K2VO3 (Cmcm)

The starting structure is that of K2TiO3 (Cmcm), with Ti replaced by V.

Method
VASP relaxed the atoms and the lattice in PBE+U, with PBE PAW potentials (O, K_sv, V_pv), a 520 eV cutoff, Gaussian smearing of 0.05 eV, U = 3.25 eV on V d and 4×4×4 k-points along the computed cell's own vectors. r2SCAN was run once at that geometry, with no U, from the same starting spins. The spins are collinear and spin–orbit coupling is left out, so no moment has an orbital part. An atom's moment is the part within a sphere round it, so the atoms' moments needn't add up to the cell's. In a test, such moments on V to Ni lay typically 0.2 to 0.4 μB from measured ordered moments. In a test, a search of spin orders like the one below ended with antiparallel spins for three in four known antiferromagnets, and with parallel ones for seven in eight ferromagnets.

Computing times, on virtual CPUs of a shared server
Method | k-points | Work | Runs | Total CPU time
PBE+U (VASP) | 4×4×4 | 1 cell of 12 atoms, relaxed | 5 | 1.8 h
r2SCAN (VASP) | 4×4×4 | 1 cell of 12 atoms, fixed geometry | 1 | 14 min
A total includes any relaxation, mostly from another method's geometry, and further runs for band edges, spin states, other properties or references, whose cells and meshes can differ.

The PBE+U formation energy is against the pure elements, each relaxed by the same method but with no U on V. It includes the fitted corrections of Wang et al. (2021) that the Materials Project uses: −0.687 eV for each O and −1.700 eV for each V. In a test on known compounds, such values lay typically 0.05 eV per atom from measured enthalpies, and over 0.18 in one case of ten. It doesn't show whether the crystal is stable against other compounds.

Structure
The crystal is orthorhombic (Cmcm). Its 12-atom cell in POSCAR format:
K2VO3
1.0
5.0554 -3.5103 0
5.0554 3.5103 0
0 0 5.5038
O K V
6 4 2
Direct
0.6614 0.3386 0.25
0.3386 0.6614 0.75
0.1244 0.1244 0.5
0.8756 0.8756 0
0.1244 0.1244 0
0.8756 0.8756 0.5
0.4862 0.1826 0.75
0.8174 0.5138 0.75
0.5138 0.8174 0.25
0.1826 0.4862 0.25
0.9098 0.0902 0.25
0.0902 0.9098 0.75

Spin moments in μB, in the same order of atoms:
PBE+U: −0.06 −0.06 −0.02 −0.02 −0.02 −0.02 0.00 0.00 0.00 0.00 1.06 1.06
r2SCAN: −0.06 −0.06 −0.01 −0.01 −0.01 −0.01 0.00 0.00 0.00 0.00 1.03 1.03

Results
Property | Method and value
Net spin moment of the 12-atom cell | PBE+U gives 2.00 μB, r2SCAN gives 2.00 μB
Formation energy | PBE+U gives −2.282 eV/atom
Volume | PBE+U gives 16.28 Å³ per atom

In PBE+U the state given has parallel spins, and a gap at the computed k-points. Its spins started with sizes of 3 μB on V. The crystal was first relaxed from a start with parallel spins, and two other patterns of signs were then tried at that geometry. The first state is the one given. The nearest other had antiparallel spins that cancel, and lay within 1 meV per atom of V of it, above or below. So small a difference leaves the true order open. The relaxation kept the symmetry of the atoms and their starting spins. Any distortions of under 0.02 Å were then averaged out.